Computed properties of CsCdSb (P4/nmm)

CsCdSb was derived from KCdSb (P4/nmm) by replacing K by Cs.

Structure relaxed by PBEsol in the program VASP. Relaxed separately: the machine-learned potential PET-OMAD-S and r2SCAN+D4 (VASP).

Computing times, on virtual CPUs of a shared Intel Xeon server
Method | k-points | One run
PBEsol (VASP) | 8×8×5 | 2.7 min on 1 CPU
r2SCAN+D4 (VASP) | 8×8×5 | 3.5 min on 4 CPUs
HSE06 (VASP) | 5×5×3 | 4.1 min on 12 CPUs
PET-OMAD-S | n/a | under 1 s on 1 CPU
One run is the wall time to compute the 6-atom cell from scratch, at fixed geometry with those k-points, plus any analysis of its bands, orbitals and charges, which differs between methods.

The density of states is a broadened average over interpolated bands, and can be 20% or more from the value at the Fermi level itself.

The crystal is tetragonal (P4/nmm). Its primitive cell in extended XYZ format, in Å:
6
Lattice="4.8958 0 0 0 4.8958 0 0 0 8.8524" pbc="T T T"
Cs 0 2.448 3.052
Cs 2.448 0 5.8
Cd 0 0 0
Cd 2.448 2.448 0
Sb 0 2.448 7.188
Sb 2.448 0 1.664

At 0 K, PBEsol finds no imaginary vibration at the zone centre.

Formation energy (eV/atom): PBEsol gives −0.409, PET-OMAD-S gives −0.420
Volume per atom (Å³): PBEsol gives 35.36, PET-OMAD-S gives 35.26, r2SCAN+D4 gives 36.51
Bulk modulus (GPa): PBEsol gives 19, PET-OMAD-S gives 18, r2SCAN+D4 gives 21
Density of states at E_F (states/eV per atom): PBEsol gives 0.10, r2SCAN+D4 gives 0.08
Shear modulus (GPa): PBEsol gives 10, PET-OMAD-S gives 11, r2SCAN+D4 gives 10
Debye temperature from elasticity (K): PBEsol gives 136, PET-OMAD-S gives 142, r2SCAN+D4 gives 133

It has no band gap in PBEsol, and the states at the Fermi level are mainly Sb p and Cd s.

The measured lattice constant a is 4.8884 Å at 100 K (Owens-Baird et al., 2020), while PBEsol gives 4.896 Å. The measured lattice constant c is 8.8897 Å at 100 K (Owens-Baird et al., 2020), while PBEsol gives 8.852 Å.